Tetragonal TbNi2Sn2 from first principles

The starting structure is that of LaIr2Si2 (P4/nmm), with La replaced by Tb, Ir replaced by Ni, and Si replaced by Sn.

VASP relaxed the atoms and the lattice in PBE, with PBE PAW potentials (Ni_pv, Sn_d, Tb_3), a 520 eV cutoff, Gaussian smearing of 0.1 eV and 6×6×3 k-points along the computed cell's own vectors. The spins are collinear and spin–orbit coupling is left out, so no moment has an orbital part. An atom's moment is the part within a sphere round it, so the atoms' moments needn't add up to the cell's.

Computing times, on virtual CPUs of a shared Intel Xeon server
Method | k-points | Work | Runs | Total CPU time
PBE (VASP) | 6×6×3 | 1 cell of 10 atoms, relaxed | 6 | 2.7 h
A total includes any relaxation, mostly from another method's geometry, and further runs for band edges, spin states, other properties or references, whose cells and meshes can differ.

A machine-learned potential finds that the relaxed structure, once disturbed, distorts and gains about 7 meV per atom or more. The 4f electrons of Tb are frozen in the core, as in Tb³⁺, so no computed moment includes theirs. By Hund's rules the free ion has 9 μB, from spin and orbit together, and a crystal's field can lower that. The PBE formation energy is against the pure elements, each relaxed by the same method, and has no fitted corrections. In a test on known compounds, such values lay typically 0.05 eV per atom from measured enthalpies, and over 0.18 in one case of ten. It doesn't show whether the crystal is stable against other compounds.

Property | Method and value
Net spin moment of the 10-atom cell, without the 4f electrons of Tb | PBE gives 0.00 μB
Formation energy | PBE gives −0.492 eV/atom
Volume | PBE gives 19.46 Å³ per atom

In PBE the state given has no atom with a moment of 0.1 μB or more, and no gap or one of under 0.1 eV. Its spins started with sizes of 1.5 μB on Ni. The crystal was first relaxed from a start with parallel spins, and two other patterns of signs were then tried at that geometry. Both ended with much the same moments as the first. An order that wasn't tried may lie lower. The relaxation kept the symmetry of the atoms and their starting spins. Any distortions of under 0.02 Å were then averaged out.

The crystal is tetragonal, P4/nmm (No. 129, origin choice 1), with a = 4.373 Å, c = 10.175 Å. These and the sites are of the conventional cell, and the computed one has 10 atoms.

Element | Site | Position | Spin moment in PBE, without the 4f electrons of Tb (μB)
Ni | 2c | 1/2, 0, 0.3692 | 0.00
Ni | 2a | 0, 0, 0 | 0.00
Sn | 2c | 1/2, 0, 0.1268 | 0.00
Sn | 2b | 0, 0, 1/2 | 0.00
Tb | 2c | 0, 1/2, 0.2354 | 0.00